Computed properties of Au3InAl2 (P4/mmm)

This crystal was modelled from Ni3InAl2 (P4/mmm) by replacing Ni by Au.

How was it computed?
The DFT code relaxed the cell in r2SCAN, with the DFT code's soft PAW datasets, plane waves to 500 eV, Gaussian smearing of 0.1 eV. A copy was also relaxed with the hybrid HSE06.

Computing times, on virtual CPUs of a shared Intel Xeon server
Method | k-points | One run
r2SCAN | 13×13×4 | 89 s on 1 CPU
r2SCAN+rVV10 | 13×13×4 | 48 s on 1 CPU
HSE12s | 11×11×3 | 76 s on 4 CPUs
HSE06 | 11×11×3 | 75 s on 4 CPUs
One run is the wall time to compute the 6-atom cell from scratch, at fixed geometry with those k-points, plus any analysis of its bands, orbitals and charges, which differs between methods.

A machine-learned potential finds that this structure, once disturbed, distorts and gains at least 62 meV per atom. The plasma energy is the unscreened one, from the bands' slopes on the Fermi surface, which was sampled on a fine grid of its own, and not on the k-mesh. It is not the plasmon's energy, which is shifted by transitions between bands. Among metals that have been measured, Drude fits to optical data mostly come within 10% of such values for simple and noble metals. They are up to about 40% lower for transition metals and their compounds, and lower still for strongly correlated ones. The mean over directions is a root mean square. Spin-orbit coupling can matter with Au: in tests on metals with 5d elements, it lowered the plasma energy by 5% typically and 17% at most. The product ρλ of resistivity and mean free path follows from the Fermi surface alone, which was sampled on a fine grid of its own, and not on the k-mesh. It assumes one mean free path λ for all electrons, and gives neither ρ nor λ by itself. The smaller it is, the less resistivity a thin film's or wire's surfaces add. As a guide to real films it is rough: among metals that have been measured, fits to resistivity against thickness match it for some, and are larger for most, at times tenfold. The mean over directions is a harmonic one. Spin-orbit coupling can matter with Au: in tests on W and Pt, it raised ρλ by 10 to 25%. HSE06 tends to make a metal's bands too wide and its moments too large, so a GGA is often nearer to measurement.

Where are the atoms?
data_Au3InAl2
_symmetry_space_group_name_H-M 'P4/mmm'
_symmetry_Int_Tables_number 123
_cell_length_a 3.051
_cell_length_b 3.051
_cell_length_c 11.598
_cell_angle_alpha 90
_cell_angle_beta 90
_cell_angle_gamma 90
loop_
_atom_site_label
_atom_site_fract_x
_atom_site_fract_y
_atom_site_fract_z
Al1 0.5 0.5 0.152
Au1 0 0 0
Au2 0 0 0.2879
In1 0.5 0.5 0.5

What does the calculation predict?
Property | Method and value
Formation energy (eV/atom) | r2SCAN gives −0.205, HSE06 gives −0.203
Volume per atom (Å³) | r2SCAN gives 17.99, HSE06 gives 18.07
Drude plasma energy (mean over directions), in eV | r2SCAN gives 8.34
Resistivity times mean free path, ρλ (mean over directions), in 10⁻¹⁶ Ω m² | r2SCAN gives 9.0

It has no band gap in r2SCAN. It has none in HSE12s or HSE06 either.

What is known of its stability?
At 0 K, PBEsol in a DFT program finds it unstable against strain.